Monoclinic TaMoSe4 from first principles

TaMoSe4 was modelled from MoSe2 (P63/mmc) by replacing 50% of the Mo by Ta in an ordered pattern.

Method
Structure relaxed by PBE+D3(BJ) in the program VASP.

Computing times, on virtual CPUs of a shared server
Method | k-points | One run
PBE+D3(BJ) (VASP) | 9×5×9 | 3.2 min on 8 CPUs
r2SCAN+rVV10 (VASP) | 9×5×9 | 6.9 min on 16 CPUs
One run is the wall time to compute the 12-atom cell from scratch, at fixed geometry with those k-points, plus any analysis of its bands, orbitals and charges, which differs between methods.

The density of states is a broadened average over interpolated bands, and can be 20% or more from the value at the Fermi level itself. The orbitals' densities at the program's own Fermi level add up to more than the PBE+D3(BJ) density of states. Two such values in three are over 10% too low, and some by half.

Structure
Monoclinic, C2/m (No. 12), with a = 25.764 Å, b = 3.351 Å, c = 5.821 Å, β = 102.9°
Se 4i (0.3086, 0, 0.638), 4i (0.8079, 0, 0.145), 4i (0.5587, 0, 0.231), 4i (0.0580, 0, 0.723)
Ta 4i (0.3749, 0, 0.041)
Mo 4i (0.1250, 0, 0.459)

Properties
Property | PBE+D3(BJ)
Formation energy (eV/atom) | −0.732
Volume per atom (Å³) | 20.41
Density of states within 0.4 eV of E_F (states/eV per atom) | 0.48

It has no band gap in PBE+D3(BJ), and the states at the Fermi level are mainly Mo d, Ta d and Se p.

Experiment
A sample of this composition has been made, with a cell that fits R3m (Hotje et al., 2005).